Relaxed structures: PtRu2NiGe4

The amount of Au in PtRu2NiGe4 was varied, by putting it in place of one Ru atom (site 1 of 2) in cells of 32 and 16 atoms. In each cell the atoms and the lattice relaxed.

PtRu2NiGe4 (Pm), relaxed in AM05 (VASP):
{"group": "Pm", "cell": {"a": 5.673, "b": 3.198, "c": 6.435, "beta": 90.07}, "sites": [["Ge", "1a", 0.1931, 0, 0.5661], ["Ge", "1a", 0.6913, 0, 0.9264], ["Ge", "1b", 0.3022, 0.5, 0.0574], ["Ge", "1b", 0.8167, 0.5, 0.4468], ["Ni", "1b", 0.4961, 0.5, 0.704], ["Pt", "1a", 0.5047, 0, 0.3025], ["Ru", "1a", 0.0007, 0, 0.1972], ["Ru", "1b", 0.9952, 0.5, 0.7995]]}

Au substituting for Ru (site 1 of 2) in PtRu2NiGe4 (Pm), 12.5% Au, spin-polarized, relaxed in r2SCAN (VASP):
32
Lattice="0.006 -6.8066 5.5735 0.006 6.8066 5.5735 -6.3965 0 5.5849" pbc="T T T"
Ge -0.531 0 1.717
Ge -2.703 0 4.511
Ru -1.319 -5.137 5.577
Ru -1.264 -1.706 5.606
Ru -5.122 0 5.6
Ru -1.264 1.706 5.606
Ru -1.319 5.137 5.577
Ge -3.563 -1.671 6.626
Ge -3.563 1.671 6.626
Ge -0.493 -3.434 7.25
Ge -0.493 3.434 7.25
Ge -0.693 0 7.351
Pt -4.46 -3.41 8.349
Pt -4.46 3.41 8.349
Ni -1.84 -5.079 8.385
Ni -1.842 -1.793 8.384
Pt -4.536 0 8.416
Ni -1.842 1.793 8.384
Ni -1.84 5.079 8.385
Ge -5.962 -5.14 9.458
Ge -5.994 -1.808 9.455
Ge -5.994 1.808 9.455
Ge -5.962 5.14 9.458
Ge -2.606 0 9.924
Ge -2.741 -3.42 10.119
Ge -2.741 3.42 10.119
Ru -5.128 -3.534 11.152
Au -5.19 0 11.201
Ru -5.128 3.534 11.152
Ge -3.565 -1.794 12.184
Ge -3.565 1.794 12.184
Pt -4.429 0 13.9

Au substituting for Ru (site 1 of 2) in PtRu2NiGe4 (Pm), 12.5% Au, spin-polarized, relaxed in PBEsol (GPAW):
32
Lattice="0.0106 -6.7319 5.5761 0.0106 6.7319 5.5761 -6.359 0 5.5821" pbc="T T T"
Ge -0.515 0 1.737
Ge -2.675 0 4.514
Ru -1.293 -5.102 5.586
Ru -1.241 -1.699 5.616
Ru -5.089 0 5.595
Ru -1.241 1.699 5.616
Ru -1.293 5.102 5.586
Ge -3.534 -1.653 6.623
Ge -3.534 1.653 6.623
Ge -0.481 -3.403 7.259
Ge -0.481 3.403 7.259
Ge -0.702 0 7.363
Pt -4.419 -3.378 8.342
Pt -4.419 3.378 8.342
Ni -1.853 -5.019 8.398
Ni -1.855 -1.792 8.394
Pt -4.492 0 8.404
Ni -1.855 1.792 8.394
Ni -1.853 5.019 8.398
Ge -5.963 -1.792 9.448
Ge -5.963 1.792 9.448
Ge -5.928 -5.093 9.452
Ge -5.928 5.093 9.452
Ge -2.589 0 9.921
Ge -2.712 -3.38 10.12
Ge -2.712 3.38 10.12
Ru -5.093 -3.492 11.145
Ru -5.093 3.492 11.145
Au -5.17 0 11.195
Ge -3.53 -1.764 12.178
Ge -3.53 1.764 12.178
Pt -4.367 0 13.897

Au substituting for Ru (site 1 of 2) in PtRu2NiGe4 (Pm), 12.5% Au, spin-polarized, relaxed in AM05 (VASP) (doubtful):
32
Lattice="0.0113 -6.6913 5.5861 0.0113 6.6913 5.5861 -6.3595 0 5.5914" pbc="T T T"
Ge -0.508 0 1.742
Ge -2.679 0 4.525
Ru -1.289 -5.065 5.597
Ru -1.235 -1.693 5.627
Ru -5.091 0 5.603
Ru -1.235 1.693 5.627
Ru -1.289 5.065 5.597
Ge -3.529 -1.642 6.632
Ge -3.529 1.642 6.632
Ge -0.472 -3.383 7.279
Ge -0.472 3.383 7.279
Ge -0.693 0 7.38
Ni -1.862 -4.989 8.412
Pt -4.416 -3.359 8.355
Ni -1.865 -1.784 8.409
Pt -4.484 0 8.419
Ni -1.865 1.784 8.409
Pt -4.416 3.359 8.355
Ni -1.862 4.989 8.412
Ge -5.933 -5.064 9.465
Ge -5.966 -1.778 9.463
Ge -5.966 1.778 9.463
Ge -5.933 5.064 9.465
Ge -2.592 0 9.946
Ge -2.719 -3.362 10.137
Ge -2.719 3.362 10.137
Ru -5.091 -3.471 11.165
Au -5.175 0 11.215
Ru -5.091 3.471 11.165
Ge -3.527 -1.75 12.195
Ge -3.527 1.75 12.195
Pt -4.36 0 13.919

Au substituting for Ru (site 1 of 2) in PtRu2NiGe4 (Pm), 25% Au, relaxed in r2SCAN (VASP):
16
Lattice="0 7.0838 0 -0.0222 3.5419 -5.4791 -6.3694 -3.5419 -0.0071" pbc="T T T"
Ru -1.323 5.154 -5.462
Ru -5.077 7.084 -5.455
Ru -1.323 9.014 -5.462
Au -5.259 3.542 -5.429
Ge -3.601 1.722 -4.447
Ge -3.601 5.362 -4.447
Ge -0.877 7.084 -3.878
Ge -0.496 3.542 -3.771
Pt -4.342 3.542 -2.767
Pt -4.552 0 -2.697
Ni -1.826 1.834 -2.715
Ni -1.826 5.249 -2.715
Ge -5.929 -1.908 -1.704
Ge -5.929 1.908 -1.704
Ge -2.622 0 -1.221
Ge -2.594 3.542 -0.976

Au substituting for Ru (site 1 of 2) in PtRu2NiGe4 (Pm), 25% Au, relaxed in PBEsol (GPAW):
16
Lattice="0 7.038 0 -0.0246 3.519 -5.4705 -6.3218 -3.519 -0.0101" pbc="T T T"
Ru -5.042 7.038 -5.456
Au -5.236 3.519 -5.435
Ru -1.297 5.123 -5.446
Ru -1.297 8.953 -5.446
Ge -3.575 1.715 -4.454
Ge -3.575 5.323 -4.454
Ge -0.886 7.038 -3.851
Ge -0.492 3.519 -3.753
Pt -4.292 3.519 -2.771
Pt -4.495 0 -2.708
Ni -1.848 1.832 -2.702
Ni -1.848 5.206 -2.702
Ge -5.888 -1.899 -1.718
Ge -5.888 1.899 -1.718
Ge -2.598 0 -1.201
Ge -2.565 3.519 -0.97

Au substituting for Ru (site 1 of 2) in PtRu2NiGe4 (Pm), 25% Au, relaxed in AM05 (VASP):
16
Lattice="0 7.0279 0 -0.0249 3.5139 -5.4672 -6.3093 -3.5139 -0.0104" pbc="T T T"
Ru -5.032 7.028 -5.456
Au -5.231 3.514 -5.435
Ru -1.288 5.113 -5.44
Ru -1.288 8.942 -5.44
Ge -3.569 1.715 -4.456
Ge -3.569 5.313 -4.456
Ge -0.883 7.028 -3.847
Ge -0.488 3.514 -3.743
Pt -4.284 3.514 -2.774
Pt -4.48 0 -2.707
Ni -1.852 1.831 -2.698
Ni -1.852 5.197 -2.698
Ge -5.876 -1.896 -1.721
Ge -5.876 1.896 -1.721
Ge -2.593 0 -1.197
Ge -2.56 3.514 -0.966
